Crystal record: Ge3SeS2 (Ima2)

This crystal was modelled from GeS (Amm2) by replacing 33.3% of the S by Se in an ordered pattern.

Method
VASP relaxed the cell in r2SCAN+rVV10, with PBE PAW potentials (S, Ge_d, Se), a 500 eV cutoff, Gaussian smearing of 0.1 eV. A copy was also relaxed with rev-vdW-DF2 (VASP).

Computing times, on virtual CPUs of a shared AMD EPYC server
Method | k-points | One run
r2SCAN+rVV10 (VASP) | 5×5×5 | 3.9 min on 8 CPUs
rev-vdW-DF2 (VASP) | 5×5×5 | 2.3 min on 8 CPUs
OFR2 (VASP) | 5×5×5 | 3.1 min on 4 CPUs
One run is the wall time to compute the 12-atom cell from scratch, at fixed geometry with those k-points, plus any analysis of its bands, orbitals and charges, which differs between methods.

The formation energy's elemental references include the S8 molecule. The density of states is a broadened average over interpolated bands, and can be 20% or more from the value at the Fermi level itself.

Properties
Formation energy (eV/atom): r2SCAN+rVV10 gives −0.196, rev-vdW-DF2 gives −0.262
Volume per atom (Å³): r2SCAN+rVV10 gives 22.12, rev-vdW-DF2 gives 22.21
Density of states within 0.4 eV of E_F (states/eV per atom): r2SCAN+rVV10 gives 0.08, rev-vdW-DF2 gives 0.09

It has no band gap in r2SCAN+rVV10.

Structure
The crystal is orthorhombic (Ima2). Its primitive cell in extended XYZ format, in Å:
12
Lattice="3.6467 -4.4547 4.0854 -3.6467 4.4547 4.0854 -3.6467 -4.4547 4.0854" pbc="T T T"
S -5.47 0 6.524
S -1.823 0 6.524
S 0 -2.596 7.807
S 0 -1.859 3.721
Se -3.647 -2.775 7.88
Se 0 -6.135 7.88
Ge -3.647 4.392 4.087
Ge 0 -4.392 4.087
Ge -1.788 -2.548 6.232
Ge -1.859 1.907 2.146
Ge -1.859 -6.362 6.232
Ge -1.788 -1.907 2.146